Relaxed structures: BaFeO3

In BaFeO3, every Fe atom was replaced by Zr, Nb or Sn. Each began in the structure of BaFeO3, and the atoms and the lattice relaxed within its symmetry.

BaFeO3 (Pm-3m), spin-polarized, relaxed in MS2 (VASP):
{"group": "Pm-3m", "cell": {"a": 3.911}, "sites": [["Ba", "1a", 0, 0, 0], ["Fe", "1b", 0.5, 0.5, 0.5], ["O", "3c", 0, 0.5, 0.5]]}

BaNbO3 (Pm-3m), relaxed in MS2 (VASP):
{"group": "Pm-3m", "cell": {"a": 4.12}, "sites": [["Ba", "1a", 0, 0, 0], ["Nb", "1b", 0.5, 0.5, 0.5], ["O", "3c", 0, 0.5, 0.5]]}

BaSnO3 (Pm-3m), held on the lattice of BaFeO3, relaxed in r2SCAN (VASP):
{"group": "Pm-3m", "cell": {"a": 3.941}, "sites": [["Ba", "1a", 0, 0, 0], ["O", "3c", 0, 0.5, 0.5], ["Sn", "1b", 0.5, 0.5, 0.5]]}

BaSnO3 (Pm-3m), held on the lattice of BaFeO3, relaxed in PBEsol (VASP):
{"group": "Pm-3m", "cell": {"a": 3.888}, "sites": [["Ba", "1a", 0, 0, 0], ["O", "3c", 0, 0.5, 0.5], ["Sn", "1b", 0.5, 0.5, 0.5]]}

BaSnO3 (Pm-3m), held on the lattice of BaFeO3, relaxed in MS2 (VASP):
{"group": "Pm-3m", "cell": {"a": 3.911}, "sites": [["Ba", "1a", 0, 0, 0], ["O", "3c", 0, 0.5, 0.5], ["Sn", "1b", 0.5, 0.5, 0.5]]}
